Relaxed structures: HfZr3N4

In HfZr3N4, every Hf atom was replaced by Ti or Nb. Each began in the structure of HfZr3N4, and the atoms and the lattice relaxed within its symmetry.

HfZr3N4 (P4/mmm), relaxed in PBEsol (our DFT code):
{"group": "P4/mmm", "cell": {"a": 3.212, "c": 9.073}, "sites": [["Hf", "1c", 0.5, 0.5, 0], ["N", "1a", 0, 0, 0], ["N", "1b", 0, 0, 0.5], ["N", "2h", 0.5, 0.5, 0.2473], ["Zr", "1d", 0.5, 0.5, 0.5], ["Zr", "2g", 0, 0, 0.251]]}

HfZr3N4 (P4/mmm), relaxed in WC (SIESTA):
{"group": "P4/mmm", "cell": {"a": 3.221, "c": 9.105}, "sites": [["Hf", "1c", 0.5, 0.5, 0], ["N", "1a", 0, 0, 0], ["N", "1b", 0, 0, 0.5], ["N", "2h", 0.5, 0.5, 0.2467], ["Zr", "1d", 0.5, 0.5, 0.5], ["Zr", "2g", 0, 0, 0.2511]]}

TiZr3N4 (P4/mmm), relaxed in PBEsol (our DFT code):
{"group": "P4/mmm", "cell": {"a": 3.177, "c": 8.932}, "sites": [["N", "1a", 0, 0, 0], ["N", "1b", 0, 0, 0.5], ["N", "2h", 0.5, 0.5, 0.2419], ["Ti", "1c", 0.5, 0.5, 0], ["Zr", "1d", 0.5, 0.5, 0.5], ["Zr", "2g", 0, 0, 0.2421]]}

TiZr3N4 (P4/mmm), relaxed in WC (SIESTA):
{"group": "P4/mmm", "cell": {"a": 3.187, "c": 8.972}, "sites": [["N", "1a", 0, 0, 0], ["N", "1b", 0, 0, 0.5], ["N", "2h", 0.5, 0.5, 0.2422], ["Ti", "1c", 0.5, 0.5, 0], ["Zr", "1d", 0.5, 0.5, 0.5], ["Zr", "2g", 0, 0, 0.2421]]}

NbZr3N4 (P4/mmm), unstable to distortion according to a learned potential, relaxed in PBEsol (our DFT code):
{"group": "P4/mmm", "cell": {"a": 3.186, "c": 9.037}, "sites": [["N", "1a", 0, 0, 0], ["N", "1b", 0, 0, 0.5], ["N", "2h", 0.5, 0.5, 0.2485], ["Nb", "1c", 0.5, 0.5, 0], ["Zr", "1d", 0.5, 0.5, 0.5], ["Zr", "2g", 0, 0, 0.244]]}

TiZr3N4 (P4/mmm), held on the lattice of HfZr3N4, relaxed in PBEsol (our DFT code):
{"group": "P4/mmm", "cell": {"a": 3.211, "c": 9.073}, "sites": [["N", "1a", 0, 0, 0], ["N", "1b", 0, 0, 0.5], ["N", "2h", 0.5, 0.5, 0.2422], ["Ti", "1c", 0.5, 0.5, 0], ["Zr", "1d", 0.5, 0.5, 0.5], ["Zr", "2g", 0, 0, 0.2409]]}

TiZr3N4 (P4/mmm), held on the lattice of HfZr3N4, relaxed in PBE (VASP):
{"group": "P4/mmm", "cell": {"a": 3.24, "c": 9.155}, "sites": [["N", "1a", 0, 0, 0], ["N", "1b", 0, 0, 0.5], ["N", "2h", 0.5, 0.5, 0.2429], ["Ti", "1c", 0.5, 0.5, 0], ["Zr", "1d", 0.5, 0.5, 0.5], ["Zr", "2g", 0, 0, 0.2401]]}

TiZr3N4 (P4/mmm), held on the lattice of HfZr3N4, relaxed in r2SCAN (our DFT code):
{"group": "P4/mmm", "cell": {"a": 3.234, "c": 9.138}, "sites": [["N", "1a", 0, 0, 0], ["N", "1b", 0, 0, 0.5], ["N", "2h", 0.5, 0.5, 0.2427], ["Ti", "1c", 0.5, 0.5, 0], ["Zr", "1d", 0.5, 0.5, 0.5], ["Zr", "2g", 0, 0, 0.2397]]}
